Relaxed structures: In5PAs4

The amount of Te in In5PAs4 was varied, by putting it in place of one As atom in cells of 30 and 10 atoms. In each cell the atoms and the lattice relaxed.

Te substituting for As in In5PAs4 (I-4), 8.33% Te, relaxed in PBEsol:
30
Lattice="-0.007 -9.631 0.0024 -9.6321 -0.007 -0.0018 4.8108 -4.8097 -9.1492" pbc="T T T"
In -1.899 -5.753 -9.105
In 1.956 -13.663 -8.971
In -0.083 -9.46 -9.008
As 3.874 -12.501 -7.606
As -1.982 -10.599 -7.602
As 1.973 -8.65 -7.597
As -3.856 -6.762 -7.636
P -0.031 -4.828 -7.601
In -0.935 -12.54 -6.14
In 2.905 -10.596 -6.051
In -2.959 -8.678 -6.059
In 0.935 -6.703 -6.136
In -4.799 -4.834 -6.105
As 0.955 -11.573 -4.564
P -4.828 -9.662 -4.598
As -0.963 -7.721 -4.596
As -6.776 -5.749 -4.598
As -2.878 -3.818 -4.601
In -5.935 -7.825 -3.227
In -1.733 -5.677 -3.141
In -3.879 -1.886 -3.089
In -0.011 -9.639 -3.041
In -7.742 -3.867 -3
As -7.724 -8.683 -1.509
Te -3.86 -6.761 -1.526
P 0.023 -4.805 -1.516
As -5.792 -2.846 -1.539
As -1.938 -0.995 -1.539
In -8.694 -6.706 -0.054
In -0.935 -2.93 -0.048

Te substituting for As in In5PAs4 (I-4), 25% Te, relaxed in PBEsol:
10
Lattice="-0.0065 -0.0152 6.2091 -4.8942 4.8975 3.0976 -4.8972 -4.907 -3.0874" pbc="T T T"
As -5.841 -2.937 -1.556
In -6.676 -0.906 -0.079
In -4.963 -4.769 0.155
P -4.898 -0.042 1.57
In -6.004 1.847 2.925
In -3.949 -1.932 3.068
As -2.013 -0.994 4.648
As -7.808 1.001 4.679
Te -3.916 2.91 4.654
In -2.922 0.8 6.387
